Relaxed structures: PdAu4InSn2

In PdAu4InSn2, one Sn atom in 8 (next to 6 Au, 2 In and 2 Pd) was replaced by As or Sb. All runs used one cell of 32 atoms, in which the atoms and the lattice relaxed.

PdAu4InSn2 (Pm), relaxed in PBEsol:
{"group": "Pm", "cell": {"a": 4.984, "b": 5.139, "c": 5.952, "beta": 92.56}, "sites": [["Au", "1a", 0.3678, 0, 0.9464], ["Au", "1a", 0.8693, 0, 0.1839], ["Au", "1b", 0.1282, 0.5, 0.8216], ["Au", "1b", 0.6288, 0.5, 0.5564], ["In", "1b", 0.6301, 0.5, 0.0403], ["Pd", "1a", 0.3676, 0, 0.4415], ["Sn", "1a", 0.8722, 0, 0.6718], ["Sn", "1b", 0.136, 0.5, 0.3381]]}

As substituting for Sn (next to 6 Au, 2 In and 2 Pd) in PdAu4InSn2 (Pm), 1 in 8, relaxed in PBEsol (doubtful: the result may have an error that comes from the set-up or the analysis):
32
Lattice="4.7519 4.9739 5.9609 -4.7519 4.9739 -5.9609 -5.2351 -4.9739 6.4543" pbc="T T T"
Au -3.12 4.974 -3.13
Pd -6.745 2.492 -2.211
Au -4.324 2.484 -0.748
In -2.88 4.974 -0.287
Au -1.652 2.477 0.184
Au -1.652 7.47 0.184
In -8.364 0 0.466
Au -6.992 2.518 0.78
Au -5.682 0 1.308
Au -0.665 4.974 1.304
Au -0.806 0 1.394
Sn -4.342 2.485 2.162
Sn 0.408 2.53 2.275
Sn 0.408 7.418 2.275
Au -3.146 4.974 2.676
Au 1.81 4.974 2.672
Au -3.238 0 2.887
Pd -6.851 -2.421 3.634
Pd -6.851 2.421 3.634
Pd -1.993 2.482 3.75
As -5.855 0 3.958
Sn -0.924 0 4.362
Sn -1.005 4.974 4.413
Au -4.495 -2.559 5.142
Au -4.495 2.559 5.142
Au 0.428 2.49 5.213
In 1.803 4.974 5.633
In -3.647 0 6.116
Au -2.24 2.456 6.741
Au -0.919 0 7.194
Sn 0.41 2.489 8.123
Sn -0.895 0 10.063

Sb substituting for Sn (next to 6 Au, 2 In and 2 Pd) in PdAu4InSn2 (Pm), 1 in 8, relaxed in PBEsol (doubtful: the cells may differ in a second way, such as a distortion that only some of them made, so their differences needn't come from the stated change):
32
Lattice="4.7839 4.9609 5.4253 -4.7839 4.9609 -5.4253 -5.9403 -4.9609 6.462" pbc="T T T"
Au -3.241 4.961 -2.817
Pd -6.991 2.48 -2.003
Au -4.754 2.485 -0.227
In -3.22 4.961 0.161
Au -2.021 2.477 0.466
Au -2.021 7.445 0.466
Au -0.483 4.961 0.616
Au -0.505 0 0.657
Au -7.387 2.491 0.961
Au -5.862 0 1.218
Sn 0.377 2.492 2.19
Sn 0.377 7.43 2.19
Au 1.584 4.961 2.564
Sn -4.949 2.482 2.711
Au -3.719 0 3.072
Au -3.757 4.961 3.125
Pd -2.207 2.481 3.423
Sn -1.128 0 3.781
Sn -1.141 4.961 3.767
Pd -7.58 -2.477 3.901
Pd -7.58 2.477 3.901
Sb -6.563 0 4.227
Au 0.03 2.476 5.198
In 1.561 4.961 5.514
Au -5.337 -2.538 5.69
Au -5.337 2.538 5.69
In -3.807 0 6.024
In -3.785 4.961 6.077
Au -2.603 2.469 6.386
Au -1.091 0 6.654
Sn -0.165 2.479 8.136
Sn -1.74 0 9.671

Sb substituting for Sn (next to 6 Au, 2 In and 2 Pd) in PdAu4InSn2 (Pm), 1 in 8, relaxed in r2SCAN:
32
Lattice="4.6766 4.9744 5.5021 -4.6766 4.9744 -5.5021 -6.1245 -4.9744 6.8334" pbc="T T T"
Au -3.303 4.974 -2.829
Pd -6.921 2.488 -1.861
Au -4.73 2.5 0.015
In -3.214 4.974 0.352
Au -0.442 4.974 0.404
Au -0.477 0 0.459
Au -1.988 2.482 0.607
Au -1.988 7.467 0.607
Au -7.431 2.495 1.105
Au -5.91 0 1.404
Sn 0.251 2.5 2.318
Sn 0.251 7.449 2.318
Au 1.403 4.974 2.637
Sn -5.049 2.489 3.014
Au -3.781 0 3.313
Au -3.829 4.974 3.367
Pd -2.244 2.487 3.641
Pd -7.714 -2.489 4.033
Sn -1.174 0 4.031
Pd -7.714 2.489 4.033
Sn -1.2 4.974 4.033
Sb -6.766 0 4.415
Au -0.054 2.474 5.517
In 1.437 4.974 5.754
Au -5.532 -2.55 5.989
Au -5.532 2.55 5.989
In -3.967 0 6.334
In -3.961 4.974 6.365
Au -2.755 2.479 6.607
Au -1.235 0 6.912
Sn -0.373 2.486 8.516
Sn -2.048 0 9.932
